Relaxed structures: Pb2SSe

One point defect at a time was put into Pb2SSe: S vacancy; Se-on-S antisite; Se vacancy. The perfect cell has 32 atoms. Its lattice was held, and the atoms relaxed.

A neutral S vacancy in Pb2SSe (P4/mmm), 32-atom cell, relaxed in r2SCAN (VASP):
31
Lattice="0 -6.0784 -8.6018 -8.6018 6.0784 0 0 6.0784 -8.6018" pbc="T T T"
Pb 0 -0.113 -16.15
S -4.328 3.004 -16.01
Se -2.168 -0.023 -13.965
Pb -6.372 3.033 -14.028
Pb -2.288 3.047 -13.982
Se -6.433 6.055 -13.965
S -4.164 3.054 -11.983
Pb -4.331 -0.065 -11.861
Pb 0 0.106 -11.876
Pb -4.27 6.014 -11.861
S 0 -3.04 -11.702
S 0 3.035 -11.7
Se -6.455 0.006 -9.674
Se -2.132 -0.015 -9.672
Pb -2.084 3.073 -9.704
Se -6.47 6.064 -9.672
Se -2.146 6.084 -9.674
Pb -6.517 9.151 -9.704
Pb -1.823 -2.963 -9.592
Pb -6.778 3.115 -9.592
Pb 0 -0.356 -7.666
Pb -4.306 0.078 -7.545
S 0 3.216 -7.55
Pb -4.295 6.156 -7.545
S -4.273 3.004 -7.409
Se -2.141 -0.013 -5.384
Pb -6.313 3.047 -5.381
Pb -2.229 3.033 -5.426
Se -6.46 6.066 -5.384
S -4.437 3.054 -3.381
Pb 0 0.024 -3.254

A neutral S vacancy in Pb2SSe (P4/mmm), 32-atom cell, relaxed in LDA (CP2K):
31
Lattice="0 -5.9088 -8.3626 -8.3626 5.9088 0 0 5.9088 -8.3626" pbc="T T T"
Pb 0 -0.073 -15.7
S -4.191 2.969 -15.628
Se -2.101 -0.002 -13.582
Pb -6.235 2.952 -13.629
Pb -2.189 2.964 -13.57
Se -6.261 5.907 -13.582
S -4.108 2.964 -11.577
Pb -4.199 -0.047 -11.521
Pb 0 0.037 -11.533
Pb -4.163 5.862 -11.521
S 0 -2.933 -11.434
S 0 2.971 -11.438
Se -6.27 0.024 -9.414
Se -2.082 0.009 -9.406
Pb -2.053 2.972 -9.416
Se -6.28 5.917 -9.406
Se -2.092 5.933 -9.414
Pb -6.309 8.88 -9.416
Pb -1.889 -2.909 -9.349
Pb -6.473 2.999 -9.349
Pb 0 -0.371 -7.404
Pb -4.186 0.013 -7.334
S -4.171 2.969 -7.265
S 0 3.094 -7.321
Pb -4.176 5.922 -7.334
Pb -2.127 2.952 -5.266
Se -2.073 0.006 -5.247
Pb -6.173 2.964 -5.207
Se -6.289 5.914 -5.247
Pb 0 -0.01 -3.159
S -4.254 2.964 -3.214

A neutral Se-on-S antisite in Pb2SSe (P4/mmm), 32-atom cell, relaxed in r2SCAN (VASP):
{"group": "I4/mmm", "cell": {"a": 12.165, "c": 12.157}, "sites": [["Pb", "4d", 0, 0.5, 0.25], ["Pb", "4e", 0, 0, 0.2541], ["Pb", "8f", 0.25, 0.25, 0.25], ["Pb", "8i", 0, 0.2538, 0], ["Pb", "8j", 0, 0.25, 0.5], ["S", "2b", 0, 0, 0.5], ["S", "4c", 0, 0.5, 0], ["S", "8h", 0.2496, 0.2496, 0.5], ["Se", "2a", 0, 0, 0], ["Se", "16n", 0, 0.2502, 0.2502]]}

A neutral Se-on-S antisite in Pb2SSe (P4/mmm), 32-atom cell, relaxed in PBEsol (Quantum ESPRESSO):
{"group": "I4/mmm", "cell": {"a": 12.006, "c": 11.997}, "sites": [["Pb", "4d", 0, 0.5, 0.25], ["Pb", "4e", 0, 0, 0.2542], ["Pb", "8f", 0.25, 0.25, 0.25], ["Pb", "8i", 0, 0.2539, 0], ["Pb", "8j", 0, 0.25, 0.5], ["S", "2b", 0, 0, 0.5], ["S", "4c", 0, 0.5, 0], ["S", "8h", 0.2496, 0.2496, 0.5], ["Se", "2a", 0, 0, 0], ["Se", "16n", 0, 0.2502, 0.2501]]}

A neutral Se-on-S antisite in Pb2SSe (P4/mmm), 32-atom cell, relaxed in LDA (CP2K):
{"group": "I4/mmm", "cell": {"a": 11.826, "c": 11.818}, "sites": [["Pb", "4d", 0, 0.5, 0.25], ["Pb", "4e", 0, 0, 0.254], ["Pb", "8f", 0.25, 0.25, 0.25], ["Pb", "8i", 0, 0.2538, 0], ["Pb", "8j", 0, 0.25, 0.5], ["S", "2b", 0, 0, 0.5], ["S", "4c", 0, 0.5, 0], ["S", "8h", 0.2497, 0.2497, 0.5], ["Se", "2a", 0, 0, 0], ["Se", "16n", 0, 0.2501, 0.2501]]}

A neutral Se vacancy in Pb2SSe (P4/mmm), 32-atom cell, relaxed in r2SCAN (VASP):
{"group": "I4/mmm", "cell": {"a": 12.165, "c": 12.157}, "sites": [["Pb", "4d", 0, 0.5, 0.25], ["Pb", "4e", 0, 0, 0.2567], ["Pb", "8f", 0.25, 0.25, 0.25], ["Pb", "8i", 0, 0.2502, 0], ["Pb", "8j", 0, 0.2413, 0.5], ["S", "16n", 0, 0.2492, 0.2507], ["Se", "2a", 0, 0, 0], ["Se", "4c", 0, 0.5, 0], ["Se", "8h", 0.2496, 0.2496, 0.5]]}

A neutral Se vacancy in Pb2SSe (P4/mmm), 32-atom cell, relaxed in PBEsol (Quantum ESPRESSO):
{"group": "I4/mmm", "cell": {"a": 12.006, "c": 11.997}, "sites": [["Pb", "4d", 0, 0.5, 0.25], ["Pb", "4e", 0, 0, 0.2574], ["Pb", "8f", 0.25, 0.25, 0.25], ["Pb", "8i", 0, 0.2502, 0], ["Pb", "8j", 0, 0.2406, 0.5], ["S", "16n", 0, 0.2492, 0.2507], ["Se", "2a", 0, 0, 0], ["Se", "4c", 0, 0.5, 0], ["Se", "8h", 0.2497, 0.2497, 0.5]]}

A neutral Se vacancy in Pb2SSe (P4/mmm), 32-atom cell, relaxed in LDA (CP2K):
{"group": "I4/mmm", "cell": {"a": 11.826, "c": 11.818}, "sites": [["Pb", "4d", 0, 0.5, 0.25], ["Pb", "4e", 0, 0, 0.2582], ["Pb", "8f", 0.25, 0.25, 0.25], ["Pb", "8i", 0, 0.2502, 0], ["Pb", "8j", 0, 0.2401, 0.5], ["S", "16n", 0, 0.2494, 0.2505], ["Se", "2a", 0, 0, 0], ["Se", "4c", 0, 0.5, 0], ["Se", "8h", 0.2498, 0.2498, 0.5]]}
